Relaxed structures: YPd5Si

In YPd5Si, one Pd atom in 20 (12-fold site) was replaced by Ni, Cu or Au. All runs used one cell of 28 atoms, in which the atoms and the lattice relaxed.

YPd5Si (P4/mmm), relaxed in PBEsol:
{"group": "P4/mmm", "cell": {"a": 3.985, "c": 7.031}, "sites": [["Pd", "1c", 0.5, 0.5, 0], ["Pd", "4i", 0, 0.5, 0.3005], ["Si", "1d", 0.5, 0.5, 0.5], ["Y", "1a", 0, 0, 0]]}

YPd5Si (P4/mmm), relaxed in r2SCAN+rVV10:
{"group": "P4/mmm", "cell": {"a": 3.996, "c": 7.065}, "sites": [["Pd", "1c", 0.5, 0.5, 0], ["Pd", "4i", 0, 0.5, 0.3012], ["Si", "1d", 0.5, 0.5, 0.5], ["Y", "1a", 0, 0, 0]]}

YPd5Si (P4/mmm), relaxed in HISS:
{"group": "P4/mmm", "cell": {"a": 4.001, "c": 7.087}, "sites": [["Pd", "1c", 0.5, 0.5, 0], ["Pd", "4i", 0, 0.5, 0.3026], ["Si", "1d", 0.5, 0.5, 0.5], ["Y", "1a", 0, 0, 0]]}

YPd5Si (P4/mmm), relaxed in HSE06:
{"group": "P4/mmm", "cell": {"a": 4.006, "c": 7.093}, "sites": [["Pd", "1c", 0.5, 0.5, 0], ["Pd", "4i", 0, 0.5, 0.3021], ["Si", "1d", 0.5, 0.5, 0.5], ["Y", "1a", 0, 0, 0]]}

Ni substituting for Pd (12-fold site) in YPd5Si (P4/mmm), 1 in 20, relaxed in r2SCAN:
{"group": "I4/mmm", "cell": {"a": 8.004, "c": 14.146}, "sites": [["Ni", "2a", 0, 0, 0], ["Pd", "2b", 0, 0, 0.5], ["Pd", "4c", 0, 0.5, 0], ["Pd", "16n", 0, 0.248, 0.1494], ["Pd", "16n", 0, 0.2507, 0.349], ["Si", "4d", 0, 0.5, 0.25], ["Si", "4e", 0, 0, 0.2505], ["Y", "8h", 0.2476, 0.2476, 0]]}

Ni substituting for Pd (12-fold site) in YPd5Si (P4/mmm), 1 in 20, relaxed in PBEsol:
{"group": "I4/mmm", "cell": {"a": 7.952, "c": 14.02}, "sites": [["Ni", "2a", 0, 0, 0], ["Pd", "2b", 0, 0, 0.5], ["Pd", "4c", 0, 0.5, 0], ["Pd", "16n", 0, 0.2481, 0.1491], ["Pd", "16n", 0, 0.2507, 0.3496], ["Si", "4d", 0, 0.5, 0.25], ["Si", "4e", 0, 0, 0.2506], ["Y", "8h", 0.2476, 0.2476, 0]]}

Ni substituting for Pd (12-fold site) in YPd5Si (P4/mmm), 1 in 20, relaxed in r2SCAN+rVV10:
{"group": "I4/mmm", "cell": {"a": 7.973, "c": 14.085}, "sites": [["Ni", "2b", 0, 0, 0.5], ["Pd", "2a", 0, 0, 0], ["Pd", "4c", 0, 0.5, 0], ["Pd", "16n", 0, 0.248, 0.3507], ["Pd", "16n", 0, 0.2507, 0.1508], ["Si", "4d", 0, 0.5, 0.25], ["Si", "4e", 0, 0, 0.2495], ["Y", "8h", 0.2476, 0.2476, 0.5]]}

Ni substituting for Pd (12-fold site) in YPd5Si (P4/mmm), 1 in 20, relaxed in HISS:
{"group": "I4/mmm", "cell": {"a": 7.98, "c": 14.133}, "sites": [["Ni", "2a", 0, 0, 0], ["Pd", "2b", 0, 0, 0.5], ["Pd", "4c", 0, 0.5, 0], ["Pd", "16n", 0, 0.2481, 0.1502], ["Pd", "16n", 0, 0.2508, 0.3485], ["Si", "4d", 0, 0.5, 0.25], ["Si", "4e", 0, 0, 0.2507], ["Y", "8h", 0.2471, 0.2471, 0]]}

Ni substituting for Pd (12-fold site) in YPd5Si (P4/mmm), 1 in 20, relaxed in HSE06:
{"group": "I4/mmm", "cell": {"a": 7.993, "c": 14.144}, "sites": [["Ni", "2b", 0, 0, 0.5], ["Pd", "2a", 0, 0, 0], ["Pd", "4c", 0, 0.5, 0], ["Pd", "16n", 0, 0.2481, 0.3501], ["Pd", "16n", 0, 0.2507, 0.1513], ["Si", "4d", 0, 0.5, 0.25], ["Si", "4e", 0, 0, 0.2495], ["Y", "8h", 0.2474, 0.2474, 0.5]]}

Cu substituting for Pd (12-fold site) in YPd5Si (P4/mmm), 1 in 20, relaxed in r2SCAN:
{"group": "I4/mmm", "cell": {"a": 8.044, "c": 14.06}, "sites": [["Cu", "2b", 0, 0, 0.5], ["Pd", "2a", 0, 0, 0], ["Pd", "4c", 0, 0.5, 0], ["Pd", "16n", 0, 0.2478, 0.352], ["Pd", "16n", 0, 0.2509, 0.1516], ["Si", "4d", 0, 0.5, 0.25], ["Si", "4e", 0, 0, 0.2497], ["Y", "8h", 0.2481, 0.2481, 0]]}

Cu substituting for Pd (12-fold site) in YPd5Si (P4/mmm), 1 in 20, relaxed in PBEsol:
{"group": "I4/mmm", "cell": {"a": 7.989, "c": 13.941}, "sites": [["Cu", "2b", 0, 0, 0.5], ["Pd", "2a", 0, 0, 0], ["Pd", "4c", 0, 0.5, 0], ["Pd", "16n", 0, 0.2479, 0.3523], ["Pd", "16n", 0, 0.2509, 0.1509], ["Si", "4d", 0, 0.5, 0.25], ["Si", "4e", 0, 0, 0.2497], ["Y", "8h", 0.2482, 0.2482, 0]]}

Cu substituting for Pd (12-fold site) in YPd5Si (P4/mmm), 1 in 20, relaxed in r2SCAN+rVV10:
{"group": "I4/mmm", "cell": {"a": 8.013, "c": 14.001}, "sites": [["Cu", "2a", 0, 0, 0], ["Pd", "2b", 0, 0, 0.5], ["Pd", "4c", 0, 0.5, 0], ["Pd", "16n", 0, 0.2478, 0.1479], ["Pd", "16n", 0, 0.2509, 0.3486], ["Si", "4d", 0, 0.5, 0.25], ["Si", "4e", 0, 0, 0.2503], ["Y", "8h", 0.2482, 0.2482, 0.5]]}

Cu substituting for Pd (12-fold site) in YPd5Si (P4/mmm), 1 in 20, relaxed in HISS:
{"group": "I4/mmm", "cell": {"a": 8.031, "c": 14.03}, "sites": [["Cu", "2b", 0, 0, 0.5], ["Pd", "2a", 0, 0, 0], ["Pd", "4c", 0, 0.5, 0], ["Pd", "16n", 0, 0.2477, 0.3518], ["Pd", "16n", 0, 0.251, 0.1523], ["Si", "4d", 0, 0.5, 0.25], ["Si", "4e", 0, 0, 0.2498], ["Y", "8h", 0.2472, 0.2472, 0]]}

Cu substituting for Pd (12-fold site) in YPd5Si (P4/mmm), 1 in 20, relaxed in HSE06:
{"group": "I4/mmm", "cell": {"a": 8.04, "c": 14.049}, "sites": [["Cu", "2b", 0, 0, 0.5], ["Pd", "2a", 0, 0, 0], ["Pd", "4c", 0, 0.5, 0], ["Pd", "16n", 0, 0.2478, 0.3518], ["Pd", "16n", 0, 0.2509, 0.1519], ["Si", "4d", 0, 0.5, 0.25], ["Si", "4e", 0, 0, 0.2498], ["Y", "8h", 0.2474, 0.2474, 0]]}

Au substituting for Pd (12-fold site) in YPd5Si (P4/mmm), 1 in 20, relaxed in r2SCAN:
{"group": "I4/mmm", "cell": {"a": 8.064, "c": 14.133}, "sites": [["Au", "2b", 0, 0, 0.5], ["Pd", "2a", 0, 0, 0], ["Pd", "4c", 0, 0.5, 0], ["Pd", "16n", 0, 0.2501, 0.3502], ["Pd", "16n", 0, 0.2503, 0.1513], ["Si", "4d", 0, 0.5, 0.25], ["Si", "4e", 0, 0, 0.2492], ["Y", "8h", 0.2459, 0.2459, 0]]}

Au substituting for Pd (12-fold site) in YPd5Si (P4/mmm), 1 in 20, relaxed in PBEsol:
{"group": "I4/mmm", "cell": {"a": 8.009, "c": 14.005}, "sites": [["Au", "2b", 0, 0, 0.5], ["Pd", "2a", 0, 0, 0], ["Pd", "4c", 0, 0.5, 0], ["Pd", "16n", 0, 0.2501, 0.3507], ["Pd", "16n", 0, 0.2503, 0.1507], ["Si", "4d", 0, 0.5, 0.25], ["Si", "4e", 0, 0, 0.2494], ["Y", "8h", 0.246, 0.246, 0]]}

Au substituting for Pd (12-fold site) in YPd5Si (P4/mmm), 1 in 20, relaxed in r2SCAN+rVV10:
{"group": "I4/mmm", "cell": {"a": 8.032, "c": 14.071}, "sites": [["Au", "2b", 0, 0, 0.5], ["Pd", "2a", 0, 0, 0], ["Pd", "4c", 0, 0.5, 0], ["Pd", "16n", 0, 0.2501, 0.3504], ["Pd", "16n", 0, 0.2503, 0.1511], ["Si", "4d", 0, 0.5, 0.25], ["Si", "4e", 0, 0, 0.2493], ["Y", "8h", 0.2459, 0.2459, 0]]}

Au substituting for Pd (12-fold site) in YPd5Si (P4/mmm), 1 in 20, relaxed in HISS:
{"group": "I4/mmm", "cell": {"a": 8.047, "c": 14.095}, "sites": [["Au", "2b", 0, 0, 0.5], ["Pd", "2a", 0, 0, 0], ["Pd", "4c", 0, 0.5, 0], ["Pd", "16n", 0, 0.2498, 0.3502], ["Pd", "16n", 0, 0.2503, 0.152], ["Si", "4d", 0, 0.5, 0.25], ["Si", "4e", 0, 0, 0.2494], ["Y", "8h", 0.2454, 0.2454, 0]]}

Au substituting for Pd (12-fold site) in YPd5Si (P4/mmm), 1 in 20, relaxed in HSE06:
{"group": "I4/mmm", "cell": {"a": 8.057, "c": 14.113}, "sites": [["Au", "2b", 0, 0, 0.5], ["Pd", "2a", 0, 0, 0], ["Pd", "4c", 0, 0.5, 0], ["Pd", "16n", 0, 0.2499, 0.3503], ["Pd", "16n", 0, 0.2503, 0.1517], ["Si", "4d", 0, 0.5, 0.25], ["Si", "4e", 0, 0, 0.2494], ["Y", "8h", 0.2455, 0.2455, 0]]}
